Relaxed structures: As2Te3

In As2Te3, one As atom in 20 (3-fold site) was replaced by P or Bi. All runs used one cell of 50 atoms, in which the atoms and the lattice relaxed.

As2Te3 (P-1), relaxed in rVV10 (our DFT code):
{"group": "P-1", "cell": {"a": 4.133, "b": 7.564, "c": 10.203, "alpha": 96.22, "beta": 90.06, "gamma": 105.7}, "sites": [["As", "2i", 0.1169, 0.2317, 0.4393], ["As", "2i", 0.2961, 0.5947, 0.8598], ["Te", "2i", 0.1263, 0.2501, 0.9644], ["Te", "2i", 0.28, 0.5613, 0.3392], ["Te", "2i", 0.4672, 0.9395, 0.7156]]}

As2Te3 (P-1), relaxed in r2SCAN+D3(BJ) (VASP):
{"group": "P-1", "cell": {"a": 4.014, "b": 7.557, "c": 9.991, "alpha": 94.64, "beta": 90.03, "gamma": 105.29}, "sites": [["As", "2i", 0.1186, 0.2357, 0.4392], ["As", "2i", 0.2945, 0.5905, 0.8584], ["Te", "2i", 0.1291, 0.2557, 0.9682], ["Te", "2i", 0.2785, 0.5579, 0.3362], ["Te", "2i", 0.4635, 0.9304, 0.7123]]}

As2Te3 (P-1), relaxed in optB88-vdW (CP2K):
{"group": "P-1", "cell": {"a": 4.124, "b": 7.651, "c": 10.245, "alpha": 95.6, "beta": 90.06, "gamma": 105.45}, "sites": [["As", "2i", 0.1198, 0.2372, 0.4407], ["As", "2i", 0.2956, 0.5935, 0.8596], ["Te", "2i", 0.1278, 0.2528, 0.9667], ["Te", "2i", 0.28, 0.5613, 0.3376], ["Te", "2i", 0.4636, 0.9327, 0.7126]]}

P substituting for As (3-fold site) in As2Te3 (P-1), 1 in 20, relaxed in rVV10 (our DFT code):
50
Lattice="-6.2636 2.0673 -10.0563 -7.2932 10.3236 0.0994 7.2619 10.3018 -0.0901" pbc="T T T"
Te -0.87 12.372 -9.756
Te -8.123 6.193 -9.655
Te -8.121 10.324 -9.671
Te -8.13 14.452 -9.667
Te -8.143 18.59 -9.657
As -3.459 8.247 -8.666
As -3.489 12.373 -8.665
As -3.484 16.499 -8.651
As -10.718 10.318 -8.601
As -10.743 14.441 -8.592
Te -6.093 4.042 -7.152
Te -6.124 8.219 -7.157
Te 1.172 10.372 -7.241
Te -6.147 12.371 -7.159
Te -6.134 16.523 -7.158
Te -2.522 6.184 -6.658
Te -2.547 10.316 -6.655
Te -2.554 14.441 -6.657
Te -2.538 18.576 -6.653
Te -9.883 12.389 -6.547
P 2.236 12.361 -5.84
As -5.008 6.159 -5.591
As -5.049 10.307 -5.612
As -5.053 14.449 -5.609
As -5.025 18.6 -5.583
As -1.252 4.123 -4.432
As -1.254 8.248 -4.446
As -1.25 12.382 -4.441
As -1.269 16.51 -4.434
As -8.538 10.331 -4.331
Te 3.517 10.317 -3.476
Te -3.748 4.115 -3.374
Te -3.754 8.242 -3.389
Te -3.749 12.377 -3.386
Te -3.772 16.505 -3.387
Te -0.163 6.192 -2.882
Te -0.163 10.32 -2.884
Te -0.174 14.451 -2.877
Te -0.186 18.576 -2.868
Te -7.446 12.395 -2.769
As 4.435 8.276 -1.505
As 4.464 12.375 -1.45
As -2.83 6.161 -1.417
As -2.797 10.32 -1.387
As -2.814 14.454 -1.372
Te 1.852 4.117 -0.382
Te 1.834 8.24 -0.38
Te 1.834 12.372 -0.374
Te 1.827 16.487 -0.38
Te -5.425 10.313 -0.3

P substituting for As (3-fold site) in As2Te3 (P-1), 1 in 20, relaxed in r2SCAN+D3(BJ) (VASP):
50
Lattice="-6.4266 2.0083 -9.9707 -7.2969 10.0266 -0.0178 7.2785 10.0145 0.0194" pbc="T T T"
Te -8.316 10.033 -9.662
Te -8.324 14.039 -9.664
Te -8.334 18.053 -9.652
Te -8.321 6.021 -9.644
Te -1.05 12.024 -9.629
As -10.839 10.025 -8.598
As -10.857 14.03 -8.594
As -3.567 8.014 -8.55
As -3.591 12.024 -8.546
As -3.582 16.037 -8.539
Te -6.15 3.938 -7.098
Te -6.174 7.988 -7.088
Te 1.13 10.076 -7.076
Te -6.188 12.023 -7.09
Te -6.177 16.056 -7.089
Te -2.651 6.006 -6.614
Te -2.667 10.022 -6.611
Te -10.013 12.033 -6.621
Te -2.67 14.034 -6.611
Te -2.659 18.052 -6.612
P 2.184 12.016 -5.717
As -5.073 5.985 -5.576
As -5.1 10.013 -5.587
As -5.101 14.039 -5.583
As -5.081 18.07 -5.573
As -1.344 4.005 -4.363
As -1.346 8.014 -4.384
As -8.637 10.034 -4.377
As -1.342 12.031 -4.382
As -1.357 16.043 -4.374
Te -3.783 8.008 -3.361
Te -3.777 12.026 -3.361
Te -3.796 16.04 -3.36
Te -3.776 3.996 -3.341
Te 3.503 10.031 -3.326
Te -0.265 6.018 -2.864
Te -0.265 10.025 -2.873
Te -7.554 12.038 -2.864
Te -0.273 14.04 -2.867
Te -0.28 18.046 -2.854
As -2.877 5.988 -1.439
As 4.399 8.042 -1.413
As -2.852 10.022 -1.425
As 4.42 12.025 -1.375
As -2.865 14.042 -1.411
Te 1.887 4.003 -0.314
Te 1.875 8.011 -0.308
Te -5.396 10.018 -0.347
Te 1.877 12.023 -0.303
Te 1.874 16.022 -0.314

P substituting for As (3-fold site) in As2Te3 (P-1), 1 in 20, relaxed in optB88-vdW (CP2K):
50
Lattice="-6.403 2.0651 -10.1446 -7.3866 10.3051 0.0559 7.3532 10.2821 -0.049" pbc="T T T"
Te -8.303 6.187 -9.776
Te -8.303 10.308 -9.791
Te -0.955 12.35 -9.831
Te -8.312 14.426 -9.79
Te -8.325 18.554 -9.779
As -3.548 8.233 -8.73
As -10.902 10.302 -8.706
As -3.575 12.351 -8.728
As -10.926 14.417 -8.698
As -3.571 16.471 -8.716
Te -6.168 4.044 -7.201
Te -6.198 8.206 -7.2
Te 1.188 10.344 -7.247
Te -6.219 12.349 -7.202
Te -6.208 16.491 -7.203
Te -2.593 6.172 -6.726
Te -2.615 10.298 -6.722
Te -10.038 12.367 -6.661
Te -2.622 14.416 -6.724
Te -2.61 18.543 -6.722
P 2.27 12.337 -5.837
As -5.105 10.289 -5.656
As -5.11 14.421 -5.653
As -5.068 6.152 -5.639
As -5.087 18.561 -5.633
As -1.331 4.116 -4.473
As -1.335 8.234 -4.489
As -1.332 12.36 -4.485
As -1.351 16.482 -4.478
As -8.71 10.315 -4.415
Te 3.54 10.3 -3.457
Te -3.817 4.105 -3.399
Te -3.826 8.228 -3.416
Te -3.822 12.355 -3.415
Te -3.844 16.476 -3.414
Te -0.229 6.182 -2.926
Te -0.231 10.301 -2.93
Te -7.604 12.374 -2.855
Te -0.242 14.426 -2.923
Te -0.253 18.542 -2.913
As 4.474 8.26 -1.486
As -2.884 6.152 -1.44
As -2.855 10.3 -1.414
As 4.501 12.351 -1.435
As -2.87 14.427 -1.399
Te 1.889 4.109 -0.352
Te 1.864 16.457 -0.352
Te 1.872 8.226 -0.349
Te -5.482 10.295 -0.313
Te 1.873 12.348 -0.343

Bi substituting for As (3-fold site) in As2Te3 (P-1), 1 in 20, relaxed in rVV10 (our DFT code):
50
Lattice="-6.3009 2.0792 -10.0956 -7.3233 10.3817 0.0913 7.2893 10.3581 -0.0813" pbc="T T T"
Te -0.849 12.443 -9.796
Te -8.176 6.277 -9.736
Te -8.187 10.418 -9.7
Te -8.206 14.529 -9.72
Te -8.194 18.615 -9.724
As -3.49 8.285 -8.711
As -3.465 12.433 -8.686
As -3.493 16.591 -8.721
As -10.83 10.383 -8.569
As -10.822 14.528 -8.579
Te 1.104 10.184 -7.389
Te -6.202 4.311 -7.302
Te -6.138 8.352 -7.221
Te -6.112 12.441 -7.206
Te -6.154 16.524 -7.207
Te -2.569 6.231 -6.698
Te -2.526 10.372 -6.7
Te -2.531 14.524 -6.687
Te -2.588 18.662 -6.689
Te -9.814 12.462 -6.63
As -5.093 6.291 -5.691
As -5.113 18.592 -5.687
As -5.023 10.389 -5.636
As -5.033 14.493 -5.635
Bi 2.101 12.439 -5.517
As -1.242 4.167 -4.446
As -1.266 8.309 -4.436
As -8.561 10.377 -4.357
As -1.332 12.445 -4.437
As -1.275 16.586 -4.446
Te -3.73 4.198 -3.367
Te -3.771 8.308 -3.409
Te 3.571 10.31 -3.431
Te -3.829 12.438 -3.395
Te -3.772 16.596 -3.396
Te -0.153 6.245 -2.895
Te -0.194 10.386 -2.889
Te -0.192 14.517 -2.897
Te -0.169 18.667 -2.898
Te -7.481 12.469 -2.818
As 4.468 12.438 -1.482
As 4.522 8.248 -1.426
As -2.88 10.381 -1.369
As -2.875 14.514 -1.395
As -2.802 6.291 -1.338
Te 1.858 4.145 -0.383
Te 1.885 8.293 -0.374
Te 1.865 12.425 -0.372
Te 1.86 16.583 -0.378
Te -5.475 10.371 -0.264

Bi substituting for As (3-fold site) in As2Te3 (P-1), 1 in 20, relaxed in r2SCAN+D3(BJ) (VASP):
50
Lattice="-6.4746 2.0195 -10.0212 -7.3319 10.0831 -0.03 7.3112 10.0694 0.0328" pbc="T T T"
Te -8.381 6.087 -9.736
Te -8.402 10.114 -9.702
Te -1.037 12.093 -9.686
Te -8.414 14.117 -9.717
Te -8.393 18.096 -9.729
As -3.597 8.054 -8.604
As -10.96 10.087 -8.582
As -3.564 12.083 -8.588
As -10.948 14.115 -8.593
As -3.595 16.122 -8.616
Te -6.272 4.196 -7.232
Te -6.196 8.127 -7.171
Te 1.054 9.897 -7.204
Te -6.171 12.087 -7.151
Te -6.209 16.048 -7.164
Te -2.709 6.054 -6.658
Te -2.657 10.076 -6.658
Te -9.962 12.106 -6.71
Te -2.721 18.133 -6.656
Te -2.66 14.112 -6.648
As -5.172 6.114 -5.687
As -5.184 18.064 -5.687
As -5.094 10.097 -5.636
As -5.102 14.081 -5.639
Bi 2.064 12.093 -5.358
As -1.34 4.046 -4.386
As -1.365 8.071 -4.374
As -8.669 10.083 -4.419
As -1.422 12.091 -4.384
As -1.367 16.118 -4.394
Te -3.798 8.069 -3.366
Te -3.848 12.089 -3.363
Te -3.792 16.127 -3.362
Te -3.766 4.074 -3.338
Te 3.555 10.026 -3.294
Te -0.262 6.061 -2.883
Te -0.299 10.091 -2.878
Te -7.595 12.109 -2.927
Te -0.294 14.103 -2.892
Te -0.269 18.139 -2.893
As -2.858 6.112 -1.376
As 4.484 8.009 -1.352
As -2.931 10.086 -1.406
As 4.44 12.09 -1.397
As -2.92 14.1 -1.435
Te 1.903 4.035 -0.311
Te 1.932 8.061 -0.3
Te -5.446 10.076 -0.312
Te 1.918 12.072 -0.302
Te 1.91 16.112 -0.308

Bi substituting for As (3-fold site) in As2Te3 (P-1), 1 in 20, relaxed in optB88-vdW (CP2K):
50
Lattice="-6.4496 2.0761 -10.1916 -7.4212 10.3605 0.0444 7.3868 10.337 -0.0367" pbc="T T T"
Te -8.363 6.259 -9.863
Te -0.941 12.42 -9.882
Te -8.376 10.396 -9.827
Te -8.397 14.501 -9.847
Te -8.381 18.583 -9.85
As -3.578 8.271 -8.777
As -3.553 12.41 -8.759
As -3.581 16.558 -8.792
As -11.02 10.362 -8.685
As -11.01 14.5 -8.695
Te -6.288 4.308 -7.355
Te 1.116 10.16 -7.4
Te -6.217 8.34 -7.272
Te -6.192 12.416 -7.253
Te -6.234 16.488 -7.261
Te -2.647 6.218 -6.767
Te -2.6 10.351 -6.768
Te -2.605 14.494 -6.754
Te -2.667 18.624 -6.762
Te -9.994 12.438 -6.745
As -5.164 6.277 -5.746
As -5.088 10.369 -5.69
As -5.098 14.465 -5.689
As -5.184 18.556 -5.745
Bi 2.128 12.415 -5.523
As -1.327 4.159 -4.494
As -1.352 8.293 -4.482
As -8.743 10.358 -4.452
As -1.419 12.421 -4.485
As -1.361 16.552 -4.494
Te -3.804 4.192 -3.393
Te -3.843 8.29 -3.429
Te 3.595 10.287 -3.415
Te -3.901 12.414 -3.416
Te -3.843 16.562 -3.419
Te -0.222 6.23 -2.946
Te -0.264 10.365 -2.937
Te -7.648 12.443 -2.914
Te -0.262 14.487 -2.947
Te -0.238 18.631 -2.949
As 4.508 12.413 -1.47
As -2.852 6.28 -1.363
As 4.569 8.226 -1.406
As -2.937 10.36 -1.398
As -2.932 14.485 -1.424
Te 1.902 4.141 -0.35
Te 1.93 8.276 -0.339
Te -5.53 10.35 -0.279
Te 1.909 12.398 -0.343
Te 1.906 16.547 -0.347
